Relaxed structures: Cs2CdCl4

In Cs2CdCl4, every Cd atom was replaced by Mg or Ca. Each began in the structure of Cs2CdCl4, and the atoms and the lattice relaxed within its symmetry.

Cs2CdCl4 (I4/mmm), relaxed in HSE06 (VASP):
{"group": "I4/mmm", "cell": {"a": 5.334, "c": 17.02}, "sites": [["Cd", "2a", 0, 0, 0], ["Cl", "4c", 0, 0.5, 0], ["Cl", "4e", 0, 0, 0.1528], ["Cs", "4e", 0, 0, 0.3586]]}

Cs2CdCl4 (I4/mmm), relaxed in BEEF-vdW (VASP):
{"group": "I4/mmm", "cell": {"a": 5.415, "c": 17.322}, "sites": [["Cd", "2a", 0, 0, 0], ["Cl", "4c", 0, 0.5, 0], ["Cl", "4e", 0, 0, 0.1535], ["Cs", "4e", 0, 0, 0.3577]]}

Cs2CdCl4 (I4/mmm), relaxed in LDA (GPAW):
{"group": "I4/mmm", "cell": {"a": 5.118, "c": 16.378}, "sites": [["Cd", "2a", 0, 0, 0], ["Cl", "4c", 0, 0.5, 0], ["Cl", "4e", 0, 0, 0.1558], ["Cs", "4e", 0, 0, 0.3585]]}

Cs2CdCl4 (I4/mmm), relaxed in optB88-vdW (SIESTA):
{"group": "I4/mmm", "cell": {"a": 5.268, "c": 16.89}, "sites": [["Cd", "2a", 0, 0, 0], ["Cl", "4c", 0, 0.5, 0], ["Cl", "4e", 0, 0, 0.1563], ["Cs", "4e", 0, 0, 0.3581]]}

Cs2MgCl4 (I4/mmm), relaxed in r2SCAN (VASP):
{"group": "I4/mmm", "cell": {"a": 5.092, "c": 16.946}, "sites": [["Cl", "4c", 0, 0.5, 0], ["Cl", "4e", 0, 0, 0.1472], ["Cs", "4e", 0, 0, 0.3553], ["Mg", "2a", 0, 0, 0]]}

Cs2MgCl4 (I4/mmm), relaxed in BEEF-vdW (VASP):
{"group": "I4/mmm", "cell": {"a": 5.19, "c": 17.255}, "sites": [["Cl", "4c", 0, 0.5, 0], ["Cl", "4e", 0, 0, 0.1468], ["Cs", "4e", 0, 0, 0.3547], ["Mg", "2a", 0, 0, 0]]}

Cs2MgCl4 (I4/mmm), relaxed in optB88-vdW (SIESTA):
{"group": "I4/mmm", "cell": {"a": 5.077, "c": 16.857}, "sites": [["Cl", "4c", 0, 0.5, 0], ["Cl", "4e", 0, 0, 0.1503], ["Cs", "4e", 0, 0, 0.3546], ["Mg", "2a", 0, 0, 0]]}

Cs2CaCl4 (I4/mmm), relaxed in BEEF-vdW (VASP):
{"group": "I4/mmm", "cell": {"a": 5.478, "c": 17.724}, "sites": [["Ca", "2a", 0, 0, 0], ["Cl", "4c", 0, 0.5, 0], ["Cl", "4e", 0, 0, 0.1571], ["Cs", "4e", 0, 0, 0.3545]]}

Cs2CaCl4 (I4/mmm), relaxed in LDA (GPAW):
{"group": "I4/mmm", "cell": {"a": 5.211, "c": 16.653}, "sites": [["Ca", "2a", 0, 0, 0], ["Cl", "4c", 0, 0.5, 0], ["Cl", "4e", 0, 0, 0.1597], ["Cs", "4e", 0, 0, 0.3575]]}

Cs2CaCl4 (I4/mmm), relaxed in optB88-vdW (SIESTA):
{"group": "I4/mmm", "cell": {"a": 5.325, "c": 17.195}, "sites": [["Ca", "2a", 0, 0, 0], ["Cl", "4c", 0, 0.5, 0], ["Cl", "4e", 0, 0, 0.1589], ["Cs", "4e", 0, 0, 0.3558]]}

Cs2MgCl4 (I4/mmm), held on the lattice of Cs2CdCl4, relaxed in HSE06 (VASP):
{"group": "I4/mmm", "cell": {"a": 5.334, "c": 17.021}, "sites": [["Cl", "4c", 0, 0.5, 0], ["Cl", "4e", 0, 0, 0.1437], ["Cs", "4e", 0, 0, 0.3602], ["Mg", "2a", 0, 0, 0]]}

Cs2MgCl4 (I4/mmm), held on the lattice of Cs2CdCl4, relaxed in PBEsol (VASP):
{"group": "I4/mmm", "cell": {"a": 5.243, "c": 16.709}, "sites": [["Cl", "4c", 0, 0.5, 0], ["Cl", "4e", 0, 0, 0.1465], ["Cs", "4e", 0, 0, 0.3597], ["Mg", "2a", 0, 0, 0]]}

Cs2MgCl4 (I4/mmm), held on the lattice of Cs2CdCl4, relaxed in r2SCAN (VASP):
{"group": "I4/mmm", "cell": {"a": 5.287, "c": 16.998}, "sites": [["Cl", "4c", 0, 0.5, 0], ["Cl", "4e", 0, 0, 0.1447], ["Cs", "4e", 0, 0, 0.3591], ["Mg", "2a", 0, 0, 0]]}

Cs2MgCl4 (I4/mmm), held on the lattice of Cs2CdCl4, relaxed in BEEF-vdW (VASP):
{"group": "I4/mmm", "cell": {"a": 5.415, "c": 17.321}, "sites": [["Cl", "4c", 0, 0.5, 0], ["Cl", "4e", 0, 0, 0.1438], ["Cs", "4e", 0, 0, 0.3585], ["Mg", "2a", 0, 0, 0]]}

Cs2MgCl4 (I4/mmm), held on the lattice of Cs2CdCl4, relaxed in LDA (GPAW):
{"group": "I4/mmm", "cell": {"a": 5.117, "c": 16.381}, "sites": [["Cl", "4c", 0, 0.5, 0], ["Cl", "4e", 0, 0, 0.1486], ["Cs", "4e", 0, 0, 0.3581], ["Mg", "2a", 0, 0, 0]]}

Cs2MgCl4 (I4/mmm), held on the lattice of Cs2CdCl4, relaxed in optB88-vdW (SIESTA):
{"group": "I4/mmm", "cell": {"a": 5.268, "c": 16.892}, "sites": [["Cl", "4c", 0, 0.5, 0], ["Cl", "4e", 0, 0, 0.1485], ["Cs", "4e", 0, 0, 0.3573], ["Mg", "2a", 0, 0, 0]]}
